Rb3VCO8 (Cm)

The starting structure is a calculated one from the Open Quantum Materials Database.

We optimised the atoms and lattice with plane-wave HSE06 in VASP, keeping the symmetry. We then ran SCAN (VASP) on the result. For comparison we relaxed it with r2SCAN (VASP) and the machine-learned potential PET-MAD-S 1.6.

Computing times, on virtual CPUs of a shared AMD EPYC server
Method | k-points | One run
HSE06 (VASP) | 3×3×3 | 16 min on 16 CPUs
r2SCAN (VASP) | 4×4×5 | 6.5 min on 2 CPUs
SCAN (VASP) | 4×4×5 | 8.2 min on 2 CPUs
mTASK (VASP) | 4×4×5 | 21 min on 2 CPUs
DD-r2SCANH (VASP) | 2×2×3 | 4.8 min on 8 CPUs
HSE06+BSE (VASP) | 4×4×5 | 27 min on 16 CPUs
PET-MAD-S 1.6 | n/a | under 1 s on 1 CPU
One run is the wall time to compute the 13-atom cell from scratch, at fixed geometry with those k-points, plus any analysis of its bands, orbitals and charges, which differs between methods. One run of DD-r2SCANH (VASP) leaves out the run for its permittivity. Semilocal runs correct the energies, forces and stresses of HSE06 (VASP) for a coarse k-mesh, and a single run's time leaves them out. The time of a method with +BSE in its name includes its semilocal bands and screening, but not the run whose gap it borrows.

The formation energy's elemental references include diamond-cubic C. The HSE06 k-mesh is coarse, which can put its gap about 0.05 eV off.

Monoclinic, Cm (No. 8), with a = 9.345 Å, b = 9.682 Å, c = 5.905 Å, β = 123.5°
C 2a (0.266, 0, 0.742)
O 2a (0.696, 0, 0.412), 2a (0.357, 0, 0.640), 2a (0.355, 0, 0.010), 2a (0.104, 0, 0.603), 4b (0.201, 0.367, 0.002), 4b (0.070, 0.303, 0.022)
V 2a (0.593, 0, 0.085)
Rb 2a (0.997, 0, 0.990), 4b (0.465, 0.217, 0.449)

V has 5 O at 1.61 to 1.93 Å; C has 3 O at 1.26 to 1.32 Å.

At 0 K, PET-MAD-S 1.6 finds no imaginary vibration at the zone centre.

Band gap (eV): HSE06 gives 4.18, r2SCAN gives 2.65, SCAN gives 2.68
Formation energy (eV/atom): HSE06 gives −1.721, r2SCAN gives −1.830
Volume per atom (Å³): HSE06 gives 17.14, r2SCAN gives 16.58, PET-MAD-S 1.6 gives 16.57
Bulk modulus (GPa): PET-MAD-S 1.6 gives 29
Harmonic-mean electron mass (m_e): r2SCAN gives 6.211

In HSE06 the gap is indirect. The hybrid DD-r2SCANH in the program VASP disagrees on the band gap, giving 6.63 eV. Excitons were added by the Bethe-Salpeter equation (HSE06+BSE, in VASP), on r2SCAN bands moved rigidly to the gap of HSE06. In tests, such excitons' binding energies lay 10 to 90% above those of published calculations. The ions are held still. In a polar crystal their screening weakens the real binding, at times severalfold if it is well under 1 eV. In HSE06+BSE, the lowest direct exciton's binding energy is 3.23 eV. The binding energy counts from the smallest direct gap, and that exciton is dark or weak.